Relaxed structures: RbYIn2I6

In RbYIn2I6, every Y atom was replaced by Al, Sc or La. Each began in the structure of RbYIn2I6, and the atoms and the lattice relaxed within its symmetry.

RbYIn2I6 (R3), relaxed in r2SCAN+SOC:
{"group": "R3", "cell": {"a": 8.651, "c": 22.341}, "sites": [["I", "9b", 0.0154, 0.7298, 0.4048], ["I", "9b", 0.0271, 0.3897, 0.231], ["In", "3a", 0, 0, 0.2947], ["In", "3a", 0, 0, 0.8079], ["Rb", "3a", 0, 0, 0.0014], ["Y", "3a", 0, 0, 0.4901]]}

RbScIn2I6 (R3), relaxed in PBEsol:
{"group": "R3", "cell": {"a": 8.319, "c": 21.793}, "sites": [["I", "9b", 0.0159, 0.2925, 0.5616], ["I", "9b", 0.0207, 0.7346, 0.4074], ["In", "3a", 0, 0, 0.2951], ["In", "3a", 0, 0, 0.8119], ["Rb", "3a", 0, 0, 0.9993], ["Sc", "3a", 0, 0, 0.4884]]}

RbLaIn2I6 (R3), relaxed in PBEsol:
{"group": "R3", "cell": {"a": 8.575, "c": 22.206}, "sites": [["I", "9b", 0.0408, 0.3421, 0.1008], ["I", "9b", 0.0731, 0.7079, 0.2672], ["In", "3a", 0, 0, 0.1897], ["In", "3a", 0, 0, 0.7054], ["La", "3a", 0, 0, 0.5088], ["Rb", "3a", 0, 0, 0.9906]]}

RbLaIn2I6 (R3), relaxed in r2SCAN+SOC:
{"group": "R3", "cell": {"a": 8.758, "c": 22.677}, "sites": [["I", "9b", 0.0448, 0.3439, 0.101], ["I", "9b", 0.066, 0.6945, 0.2656], ["In", "3a", 0, 0, 0.1918], ["In", "3a", 0, 0, 0.7045], ["La", "3a", 0, 0, 0.5084], ["Rb", "3a", 0, 0, 0.994]]}

RbScIn2I6 (R3), held on the lattice of RbYIn2I6, relaxed in r2SCAN:
{"group": "R3", "cell": {"a": 8.649, "c": 22.357}, "sites": [["I", "9b", 0.0001, 0.7305, 0.5909], ["I", "9b", 0.0696, 0.3724, 0.1058], ["In", "3a", 0, 0, 0.1944], ["In", "3a", 0, 0, 0.7015], ["Rb", "3a", 0, 0, 0.0024], ["Sc", "3a", 0, 0, 0.5098]]}

RbScIn2I6 (R3), held on the lattice of RbYIn2I6, relaxed in PBEsol:
{"group": "R3", "cell": {"a": 8.465, "c": 21.982}, "sites": [["I", "9b", 0.0603, 0.3741, 0.106], ["I", "9b", 0.0704, 0.6836, 0.2587], ["In", "3a", 0, 0, 0.19], ["In", "3a", 0, 0, 0.7035], ["Rb", "3a", 0, 0, 0.9999], ["Sc", "3a", 0, 0, 0.5108]]}
